Relaxed structures: LiZrNiIn

The Zr and In atoms of LiZrNiIn were arranged in different patterns on the sites that they share. All patterns used one cell of 16 atoms with 8 of these sites, and the atoms and the lattice relaxed.

LiZrNiIn (F-43m), relaxed in r2SCAN (our DFT code):
{"group": "F-43m", "cell": {"a": 6.314}, "sites": [["In", "4c", 0.25, 0.25, 0.25], ["Li", "4a", 0, 0, 0], ["Ni", "4b", 0, 0, 0.5], ["Zr", "4d", 0.25, 0.25, 0.75]]}

LiZrNiIn (F-43m), relaxed in PBEsol (our DFT code):
{"group": "F-43m", "cell": {"a": 6.268}, "sites": [["In", "4c", 0.25, 0.25, 0.25], ["Li", "4a", 0, 0, 0], ["Ni", "4b", 0, 0, 0.5], ["Zr", "4d", 0.25, 0.25, 0.75]]}

LiZrNiIn (F-43m), relaxed in SG4 (VASP):
{"group": "F-43m", "cell": {"a": 6.276}, "sites": [["In", "4c", 0.25, 0.25, 0.25], ["Li", "4a", 0, 0, 0], ["Ni", "4b", 0, 0, 0.5], ["Zr", "4d", 0.25, 0.25, 0.75]]}

LiZrNiIn (P-43m), relaxed in PBEsol (our DFT code):
{"group": "P-43m", "cell": {"a": 6.387}, "sites": [["In", "1a", 0, 0, 0], ["In", "3d", 0, 0, 0.5], ["Li", "4e", 0.2355, 0.2355, 0.2355], ["Ni", "4e", 0.2689, 0.2689, 0.7311], ["Zr", "1b", 0.5, 0.5, 0.5], ["Zr", "3c", 0, 0.5, 0.5]]}

LiZrNiIn (P-43m), relaxed in SG4 (VASP):
{"group": "P-43m", "cell": {"a": 6.39}, "sites": [["In", "1a", 0, 0, 0], ["In", "3d", 0, 0, 0.5], ["Li", "4e", 0.2356, 0.2356, 0.2356], ["Ni", "4e", 0.2678, 0.2678, 0.7322], ["Zr", "1b", 0.5, 0.5, 0.5], ["Zr", "3c", 0, 0.5, 0.5]]}

LiZrNiIn (P4222), relaxed in PBEsol (our DFT code):
{"group": "P4_222", "cell": {"a": 6.354, "c": 6.446}, "sites": [["In", "2b", 0.5, 0.5, 0], ["In", "2d", 0, 0.5, 0.5], ["Li", "4o", 0.2642, 0.2642, 0.75], ["Ni", "4n", 0.232, 0.232, 0.25], ["Zr", "2a", 0, 0, 0], ["Zr", "2c", 0, 0.5, 0]]}

LiZrNiIn (P4222), relaxed in SG4 (VASP):
{"group": "P4_222", "cell": {"a": 6.363, "c": 6.445}, "sites": [["In", "2b", 0.5, 0.5, 0], ["In", "2d", 0, 0.5, 0.5], ["Li", "4o", 0.2642, 0.2642, 0.75], ["Ni", "4n", 0.2331, 0.2331, 0.25], ["Zr", "2a", 0, 0, 0], ["Zr", "2c", 0, 0.5, 0]]}

LiZrNiIn (P4/nmm), relaxed in PBEsol (our DFT code):
{"group": "P4/nmm", "origin": 2, "cell": {"a": 4.596, "c": 6.244}, "sites": [["In", "2a", 0.25, 0.75, 0], ["Li", "2c", 0.25, 0.25, 0.2193], ["Ni", "2c", 0.25, 0.25, 0.7144], ["Zr", "2b", 0.25, 0.75, 0.5]]}

LiZrNiIn (P4/nmm), relaxed in SG4 (VASP):
{"group": "P4/nmm", "origin": 2, "cell": {"a": 4.587, "c": 6.268}, "sites": [["In", "2a", 0.25, 0.75, 0], ["Li", "2c", 0.25, 0.25, 0.2199], ["Ni", "2c", 0.25, 0.25, 0.7176], ["Zr", "2b", 0.25, 0.75, 0.5]]}
